Relaxed structures: GeSi3O8

Biaxial strain was applied to GeSi3O8 in the (100) plane. Positive strain is tensile. Indices refer to the conventional cell of the ordered crystal (C2/m). On the tetragonal axes of the simpler crystal in which Si and Ge aren't told apart, (100) is of the type {100}. The atoms and the rest of the lattice relaxed, so that the only stress is the imposed one.

GeSi3O8 (C2/m), -1.5% biaxial strain in the (100) plane, relaxed in PBEsol (VASP):
{"group": "C2/m", "cell": {"a": 8.616, "b": 5.392, "c": 4.192, "beta": 90.41}, "sites": [["Ge", "2a", 0, 0, 0], ["O", "4i", 0.1574, 0, 0.6863], ["O", "4i", 0.1587, 0.5, 0.7057], ["O", "8j", 0.096, 0.2617, 0.2052], ["Si", "2b", 0, 0.5, 0], ["Si", "4f", 0.25, 0.25, 0.5]]}

GeSi3O8 (C2/m), -0.75% biaxial strain in the (100) plane, relaxed in PBEsol (VASP):
{"group": "C2/m", "cell": {"a": 8.551, "b": 5.433, "c": 4.223, "beta": 90.42}, "sites": [["Ge", "2a", 0, 0, 0], ["O", "4i", 0.1556, 0, 0.6824], ["O", "4i", 0.1571, 0.5, 0.7024], ["O", "8j", 0.0977, 0.2617, 0.2016], ["Si", "2b", 0, 0.5, 0], ["Si", "4f", 0.25, 0.25, 0.5]]}

GeSi3O8 (C2/m), +0.75% biaxial strain in the (100) plane, relaxed in PBEsol (VASP):
{"group": "C2/m", "cell": {"a": 8.427, "b": 5.515, "c": 4.287, "beta": 90.46}, "sites": [["Ge", "2a", 0, 0, 0], ["O", "4i", 0.1524, 0, 0.6757], ["O", "4i", 0.1542, 0.5, 0.6966], ["O", "8j", 0.1006, 0.2618, 0.1953], ["Si", "2b", 0, 0.5, 0], ["Si", "4f", 0.25, 0.25, 0.5]]}

GeSi3O8 (C2/m), +1.5% biaxial strain in the (100) plane, relaxed in PBEsol (VASP):
{"group": "C2/m", "cell": {"a": 8.369, "b": 5.556, "c": 4.319, "beta": 90.48}, "sites": [["Ge", "2a", 0, 0, 0], ["O", "4i", 0.1512, 0, 0.6733], ["O", "4i", 0.1532, 0.5, 0.6946], ["O", "8j", 0.1017, 0.2618, 0.1933], ["Si", "2b", 0, 0.5, 0], ["Si", "4f", 0.25, 0.25, 0.5]]}

GeSi3O8 (C2/m), +1.5% biaxial strain in the (100) plane, other dimensions held, relaxed in PBEsol (VASP):
{"group": "C2/m", "cell": {"a": 8.487, "b": 5.556, "c": 4.319, "beta": 90.45}, "sites": [["Ge", "2a", 0, 0, 0], ["O", "4i", 0.153, 0, 0.6754], ["O", "4i", 0.1547, 0.5, 0.6961], ["O", "8j", 0.1001, 0.2618, 0.195], ["Si", "2b", 0, 0.5, 0], ["Si", "4f", 0.25, 0.25, 0.5]]}
